Relaxed structures: Cd2HfTiO6

Biaxial strain was applied to Cd2HfTiO6 in the (0001) plane. Positive strain is tensile. The atoms and the rest of the lattice relaxed, so that the only stress is the imposed one.

Cd2HfTiO6 (R3), -1% biaxial strain in the (0001) plane, relaxed in PBEsol (Quantum ESPRESSO):
{"group": "R3", "cell": {"a": 5.383, "c": 14.105}, "sites": [["Cd", "3a", 0, 0, 0.3766], ["Cd", "3a", 0, 0, 0.8787], ["Hf", "3a", 0, 0, 0.6479], ["O", "9b", 0.0185, 0.6092, 0.9062], ["O", "9b", 0.07, 0.3361, 0.7437], ["Ti", "3a", 0, 0, 0.147]]}

Cd2HfTiO6 (R3), +1% biaxial strain in the (0001) plane, relaxed in PBEsol (Quantum ESPRESSO):
{"group": "R3", "cell": {"a": 5.492, "c": 13.783}, "sites": [["Cd", "3a", 0, 0, 0.1164], ["Cd", "3a", 0, 0, 0.6216], ["Hf", "3a", 0, 0, 0.3525], ["O", "9b", 0.0046, 0.4043, 0.5909], ["O", "9b", 0.0748, 0.7236, 0.4276], ["Ti", "3a", 0, 0, 0.854]]}

Cd2HfTiO6 (R3), +2% biaxial strain in the (0001) plane, relaxed in PBEsol (Quantum ESPRESSO):
{"group": "R3", "cell": {"a": 5.546, "c": 13.632}, "sites": [["Cd", "3a", 0, 0, 0.379], ["Cd", "3a", 0, 0, 0.8861], ["Hf", "3a", 0, 0, 0.6474], ["O", "9b", 0.0173, 0.6098, 0.9056], ["O", "9b", 0.0717, 0.339, 0.7418], ["Ti", "3a", 0, 0, 0.1455]]}

Cd2HfTiO6 (R3), +2% biaxial strain in the (0001) plane, other dimensions held, relaxed in PBEsol (Quantum ESPRESSO):
{"group": "R3", "cell": {"a": 5.546, "c": 13.941}, "sites": [["Cd", "3a", 0, 0, 0.3748], ["Cd", "3a", 0, 0, 0.8817], ["Hf", "3a", 0, 0, 0.6472], ["O", "9b", 0.0168, 0.6092, 0.9071], ["O", "9b", 0.0726, 0.3386, 0.7434], ["Ti", "3a", 0, 0, 0.1448]]}
